Relaxed structures: YRhAuAg

In YRhAuAg, every Ag atom was replaced by Cu, Cd or In. Each began in the structure of YRhAuAg, and the atoms and the lattice relaxed within its symmetry.

YRhAuAg (Pmmm), relaxed in vdW-DF3-opt2 (Quantum ESPRESSO):
{"group": "Pmmm", "cell": {"a": 3.998, "b": 4.098, "c": 4.402}, "sites": [["Ag", "1g", 0, 0.5, 0.5], ["Au", "1d", 0.5, 0, 0.5], ["Rh", "1f", 0.5, 0.5, 0], ["Y", "1a", 0, 0, 0]]}

YRhAuAg (Pmmm), relaxed in rev-vdW-DF2 (VASP):
{"group": "Pmmm", "cell": {"a": 4.0, "b": 4.102, "c": 4.403}, "sites": [["Ag", "1g", 0, 0.5, 0.5], ["Au", "1d", 0.5, 0, 0.5], ["Rh", "1f", 0.5, 0.5, 0], ["Y", "1a", 0, 0, 0]]}

YRhAuAg (Pmmm), relaxed in optB88-vdW (SIESTA):
{"group": "Pmmm", "cell": {"a": 4.013, "b": 4.151, "c": 4.458}, "sites": [["Ag", "1g", 0, 0.5, 0.5], ["Au", "1d", 0.5, 0, 0.5], ["Rh", "1f", 0.5, 0.5, 0], ["Y", "1a", 0, 0, 0]]}

YRhAuCu (Pmmm), relaxed in PBEsol (our DFT code):
{"group": "Pmmm", "cell": {"a": 3.919, "b": 3.924, "c": 4.278}, "sites": [["Au", "1d", 0.5, 0, 0.5], ["Cu", "1g", 0, 0.5, 0.5], ["Rh", "1f", 0.5, 0.5, 0], ["Y", "1a", 0, 0, 0]]}

YRhAuCu (Pmmm), relaxed in vdW-DF3-opt2 (Quantum ESPRESSO):
{"group": "Pmmm", "cell": {"a": 3.937, "b": 3.96, "c": 4.306}, "sites": [["Au", "1d", 0.5, 0, 0.5], ["Cu", "1g", 0, 0.5, 0.5], ["Rh", "1f", 0.5, 0.5, 0], ["Y", "1a", 0, 0, 0]]}

YRhAuCu (Pmmm), relaxed in rev-vdW-DF2 (VASP):
{"group": "Pmmm", "cell": {"a": 3.944, "b": 3.973, "c": 4.314}, "sites": [["Au", "1d", 0.5, 0, 0.5], ["Cu", "1g", 0, 0.5, 0.5], ["Rh", "1f", 0.5, 0.5, 0], ["Y", "1a", 0, 0, 0]]}

YRhAuCu (Pmmm), relaxed in r2SCAN+SOC (our DFT code):
{"group": "Pmmm", "cell": {"a": 3.935, "b": 3.962, "c": 4.32}, "sites": [["Au", "1d", 0.5, 0, 0.5], ["Cu", "1g", 0, 0.5, 0.5], ["Rh", "1f", 0.5, 0.5, 0], ["Y", "1a", 0, 0, 0]]}

YRhAuCu (Pmmm), relaxed in HSE06 (our DFT code):
{"group": "Pmmm", "cell": {"a": 3.949, "b": 3.962, "c": 4.335}, "sites": [["Au", "1d", 0.5, 0, 0.5], ["Cu", "1g", 0, 0.5, 0.5], ["Rh", "1f", 0.5, 0.5, 0], ["Y", "1a", 0, 0, 0]]}

YRhAuCu (Pmmm), relaxed in optB88-vdW (SIESTA):
{"group": "Pmmm", "cell": {"a": 3.959, "b": 4.009, "c": 4.362}, "sites": [["Au", "1d", 0.5, 0, 0.5], ["Cu", "1g", 0, 0.5, 0.5], ["Rh", "1f", 0.5, 0.5, 0], ["Y", "1a", 0, 0, 0]]}

YRhAuCd (Pmmm), unstable to distortion according to a learned potential, relaxed in PBEsol (our DFT code):
{"group": "Pmmm", "cell": {"a": 3.628, "b": 4.392, "c": 4.708}, "sites": [["Au", "1d", 0.5, 0, 0.5], ["Cd", "1g", 0, 0.5, 0.5], ["Rh", "1f", 0.5, 0.5, 0], ["Y", "1a", 0, 0, 0]]}

YRhAuCd (Pmmm), unstable to distortion according to a learned potential, relaxed in rev-vdW-DF2 (VASP):
{"group": "Pmmm", "cell": {"a": 3.646, "b": 4.456, "c": 4.746}, "sites": [["Au", "1d", 0.5, 0, 0.5], ["Cd", "1g", 0, 0.5, 0.5], ["Rh", "1f", 0.5, 0.5, 0], ["Y", "1a", 0, 0, 0]]}

YRhAuCd (Pmmm), unstable to distortion according to a learned potential, relaxed in r2SCAN+SOC (our DFT code):
{"group": "Pmmm", "cell": {"a": 3.65, "b": 4.441, "c": 4.748}, "sites": [["Au", "1d", 0.5, 0, 0.5], ["Cd", "1g", 0, 0.5, 0.5], ["Rh", "1f", 0.5, 0.5, 0], ["Y", "1a", 0, 0, 0]]}

YRhAuCd (Pmmm), unstable to distortion according to a learned potential, relaxed in HSE06 (our DFT code):
{"group": "Pmmm", "cell": {"a": 3.616, "b": 4.448, "c": 4.823}, "sites": [["Au", "1d", 0.5, 0, 0.5], ["Cd", "1g", 0, 0.5, 0.5], ["Rh", "1f", 0.5, 0.5, 0], ["Y", "1a", 0, 0, 0]]}

YRhAuCd (Pmmm), unstable to distortion according to a learned potential, relaxed in optB88-vdW (SIESTA):
{"group": "Pmmm", "cell": {"a": 3.632, "b": 4.513, "c": 4.788}, "sites": [["Au", "1d", 0.5, 0, 0.5], ["Cd", "1g", 0, 0.5, 0.5], ["Rh", "1f", 0.5, 0.5, 0], ["Y", "1a", 0, 0, 0]]}

YRhAuIn (Pmmm), unstable to distortion according to a learned potential, relaxed in PBEsol (our DFT code):
{"group": "Pmmm", "cell": {"a": 3.542, "b": 4.534, "c": 4.765}, "sites": [["Au", "1d", 0.5, 0, 0.5], ["In", "1g", 0, 0.5, 0.5], ["Rh", "1f", 0.5, 0.5, 0], ["Y", "1a", 0, 0, 0]]}

YRhAuIn (Pmmm), unstable to distortion according to a learned potential, relaxed in rev-vdW-DF2 (VASP):
{"group": "Pmmm", "cell": {"a": 3.578, "b": 4.567, "c": 4.8}, "sites": [["Au", "1d", 0.5, 0, 0.5], ["In", "1g", 0, 0.5, 0.5], ["Rh", "1f", 0.5, 0.5, 0], ["Y", "1a", 0, 0, 0]]}

YRhAuIn (Pmmm), unstable to distortion according to a learned potential, relaxed in r2SCAN+SOC (our DFT code):
{"group": "Pmmm", "cell": {"a": 3.579, "b": 4.558, "c": 4.799}, "sites": [["Au", "1d", 0.5, 0, 0.5], ["In", "1g", 0, 0.5, 0.5], ["Rh", "1f", 0.5, 0.5, 0], ["Y", "1a", 0, 0, 0]]}

YRhAuIn (Pmmm), unstable to distortion according to a learned potential, relaxed in HSE06 (our DFT code):
{"group": "Pmmm", "cell": {"a": 3.516, "b": 4.573, "c": 4.874}, "sites": [["Au", "1d", 0.5, 0, 0.5], ["In", "1g", 0, 0.5, 0.5], ["Rh", "1f", 0.5, 0.5, 0], ["Y", "1a", 0, 0, 0]]}

YRhAuIn (Pmmm), unstable to distortion according to a learned potential, relaxed in optB88-vdW (SIESTA):
{"group": "Pmmm", "cell": {"a": 3.606, "b": 4.608, "c": 4.835}, "sites": [["Au", "1d", 0.5, 0, 0.5], ["In", "1g", 0, 0.5, 0.5], ["Rh", "1f", 0.5, 0.5, 0], ["Y", "1a", 0, 0, 0]]}

YRhAuCu (Pmmm), held on the lattice of YRhAuAg, relaxed in r2SCAN (our DFT code):
{"group": "Pmmm", "cell": {"a": 3.995, "b": 4.106, "c": 4.425}, "sites": [["Au", "1d", 0.5, 0, 0.5], ["Cu", "1g", 0, 0.5, 0.5], ["Rh", "1f", 0.5, 0.5, 0], ["Y", "1a", 0, 0, 0]]}

YRhAuCu (Pmmm), held on the lattice of YRhAuAg, relaxed in PBEsol (our DFT code):
{"group": "Pmmm", "cell": {"a": 3.977, "b": 4.058, "c": 4.364}, "sites": [["Au", "1d", 0.5, 0, 0.5], ["Cu", "1g", 0, 0.5, 0.5], ["Rh", "1f", 0.5, 0.5, 0], ["Y", "1a", 0, 0, 0]]}

YRhAuCu (Pmmm), held on the lattice of YRhAuAg, relaxed in rev-vdW-DF2 (VASP):
{"group": "Pmmm", "cell": {"a": 4.0, "b": 4.102, "c": 4.403}, "sites": [["Au", "1d", 0.5, 0, 0.5], ["Cu", "1g", 0, 0.5, 0.5], ["Rh", "1f", 0.5, 0.5, 0], ["Y", "1a", 0, 0, 0]]}

YRhAuCu (Pmmm), held on the lattice of YRhAuAg, relaxed in r2SCAN+SOC (our DFT code):
{"group": "Pmmm", "cell": {"a": 3.996, "b": 4.102, "c": 4.414}, "sites": [["Au", "1d", 0.5, 0, 0.5], ["Cu", "1g", 0, 0.5, 0.5], ["Rh", "1f", 0.5, 0.5, 0], ["Y", "1a", 0, 0, 0]]}

YRhAuCu (Pmmm), held on the lattice of YRhAuAg, relaxed in HSE06 (our DFT code):
{"group": "Pmmm", "cell": {"a": 4.015, "b": 4.086, "c": 4.425}, "sites": [["Au", "1d", 0.5, 0, 0.5], ["Cu", "1g", 0, 0.5, 0.5], ["Rh", "1f", 0.5, 0.5, 0], ["Y", "1a", 0, 0, 0]]}

YRhAuCu (Pmmm), held on the lattice of YRhAuAg, relaxed in optB88-vdW (SIESTA):
{"group": "Pmmm", "cell": {"a": 4.013, "b": 4.151, "c": 4.458}, "sites": [["Au", "1d", 0.5, 0, 0.5], ["Cu", "1g", 0, 0.5, 0.5], ["Rh", "1f", 0.5, 0.5, 0], ["Y", "1a", 0, 0, 0]]}
